Computed properties of Pd2Pt2Si (Cmmm)

This crystal was built from Pd4Si (Cmmm) by making a 1 + 1 superlattice of Pd and Ni (001) planes, then replacing Ni by Pt.

How was it computed?
VASP relaxed the cell in r2SCAN, with PBE PAW potentials (Si, Pd, Pt), a 450 eV cutoff, Gaussian smearing of 0.1 eV. That geometry also served for RPA@r2SCAN (VASP). A copy was also relaxed with PBEsol (VASP) and the machine-learned potential PET-OMat-S.

Computing times, on virtual CPUs of a shared Intel Xeon server
Method | k-points | One run
r2SCAN (VASP) | 9×11×11 | not given
PBEsol (VASP) | 9×11×11 | not given
MVS (VASP) | 9×11×11 | not given
LAK (VASP) | 9×11×11 | not given
RPA@r2SCAN (VASP) | n/a | not given
PET-OMat-S | n/a | under 1 s on 1 CPU
PBEsol+DMFT (w2dynamics) | 10×8×10 | 7.8 min on 8 CPUs
One run is the wall time to compute the 5-atom cell from scratch, at fixed geometry with those k-points, plus any analysis of its bands, orbitals and charges, which differs between methods. The RPA's time for a cell covers about twenty starts of its program, on the primitive cell and several k-meshes, which count as one run. DMFT's k-points and times are for primitive cells, which can have fewer atoms, and one run covers its bands and all the iterations of its loop.

The RPA's numerical error is about 5 meV per atom in a crystal with a clear gap and 15 in one without, or at times three times that, so it doesn't resolve smaller differences. The density of states is a broadened average over interpolated bands, and can be 20% or more from the value at the Fermi level itself.

Where are the atoms?
Orthorhombic, Cmmm (No. 65), with a = 3.891 Å, b = 9.982 Å, c = 3.952 Å
Si 2a (0, 0, 0)
Pt 4i (0, 0.356, 0)
Pd 4j (0, 0.144, 1/2)

What does the calculation predict?
Property | Method and value
Formation energy (eV/atom) | r2SCAN gives −0.483, PBEsol gives −0.469, RPA@r2SCAN gives −0.425, PET-OMat-S gives −0.460
Volume per atom (Å³) | r2SCAN gives 15.35, PBEsol gives 15.04, PET-OMat-S gives 15.67
Bulk modulus (GPa) | PET-OMat-S gives 182
Density of states at E_F (states/eV per atom) | r2SCAN gives 0.48, PBEsol gives 0.51

It has no band gap in r2SCAN, and the states at the Fermi level are mainly Pd d and Pt d. Dynamical mean-field theory (PBEsol+DMFT in w2dynamics; U = 5.1 eV and J = 0.7 eV on Pd d) describes the paramagnet at 600 K. Such results depend on U and J. The paramagnet is a Fermi liquid. It has a mass enhancement of 1.0 and no large unscreened d moment.

What is known of its stability?
At 0 K, PET-OMat-S finds no imaginary vibration in a supercell of 40 atoms.